Relaxed structures: SrCO3

Films of SrCO3 with (110) faces were cut to different thicknesses. Each has the bulk's composition, and bare surfaces. The in-plane lattice was held at the bulk's, and all atoms relaxed.

The (110) surface of SrCO3 (Pnma), 5.6 Å film, relaxed in PBE (VASP):
20
Lattice="4.6465 0 0 0 11.4887 0 0 0 18.1786" pbc="T T F"
O 3.673 10.815 6.266
O 0.453 9.262 7.095
C 4.572 10.435 7.084
O 3.537 3.397 7.613
Sr 2.576 1.01 7.679
O 0.326 11.323 8.029
C 4.644 3.701 8.175
O 0.987 2.905 8.299
Sr 0.055 7.438 8.482
O 0.087 4.915 8.755
O 2.41 6.99 9.424
Sr 2.379 4.467 9.697
O 3.31 9.001 9.879
C 2.32 8.204 10.004
O 2.649 0.583 10.149
Sr 0.253 10.895 10.499
O 1.213 8.508 10.565
C 2.249 1.471 11.095
O 2.776 2.644 11.083
O 1.35 1.091 11.913

The (110) surface of SrCO3 (Pnma), 8.4 Å film, relaxed in PBE (VASP):
30
Lattice="4.6465 0 0 0 11.4887 0 0 0 20.9746" pbc="T T F"
O 3.759 10.96 6.416
O 0.463 9.293 7.146
C 0.021 10.508 7.188
O 4.247 3.124 7.393
Sr 2.634 1.273 7.713
Sr 4.407 7.225 8.003
O 0.515 11.334 8.136
C 0.233 3.718 8.331
O 1.34 3.235 8.82
O 4.43 4.863 8.843
O 2.027 7.036 9.123
O 3.274 8.846 9.483
C 2.243 8.153 9.804
O 3.209 1.178 10.236
Sr 2.323 4.846 10.487
Sr 0 10.59 10.487
O 1.438 8.513 10.739
C 2.404 1.538 11.171
O 1.372 0.845 11.491
O 2.62 2.655 11.852
O 0.217 4.828 12.132
O 3.306 6.456 12.155
C 4.414 5.973 12.644
O 4.131 9.846 12.838
Sr 0.239 2.466 12.972
Sr 2.013 8.418 13.262
O 0.4 6.567 13.582
O 4.184 0.398 13.829
C 4.626 10.672 13.786
O 0.888 10.22 14.559

The (110) surface of SrCO3 (Pnma), 11.2 Å film, relaxed in PBE (VASP):
40
Lattice="4.6465 0 0 0 11.4887 0 0 0 23.7706" pbc="T T F"
O 3.599 10.849 6.387
O 0.441 9.34 7.19
C 4.535 10.504 7.179
O 3.912 3.233 7.51
Sr 2.56 1.16 7.747
O 0.302 11.413 8.097
Sr 4.485 7.305 8.18
C 0.096 3.7 8.353
O 1.161 3.063 8.733
O 4.531 4.902 8.913
O 2.121 7.146 9.22
O 3.41 8.904 9.732
C 2.339 8.231 9.961
O 2.619 0.642 10.278
Sr 2.226 4.724 10.308
Sr 0.223 10.806 10.526
O 1.494 8.571 10.869
C 2.26 1.486 11.219
O 2.952 2.561 11.446
O 1.199 1.221 11.91
O 3.522 6.256 11.861
O 0.629 4.916 12.325
C 4.583 5.991 12.551
O 3.817 10.394 12.901
Sr 2.546 8.16 13.245
Sr 4.549 2.753 13.463
O 0.296 6.835 13.493
C 0.015 10.735 13.809
O 1.086 10.062 14.038
O 4.444 0.331 14.55
O 2.208 2.575 14.858
O 3.484 4.413 15.038
C 2.419 3.776 15.417
Sr 2.162 0.172 15.59
O 2.625 7.553 15.674
Sr 0.237 6.317 16.024
O 1.589 4.244 16.26
C 2.211 8.461 16.592
O 2.764 9.626 16.58
O 1.276 8.116 17.384
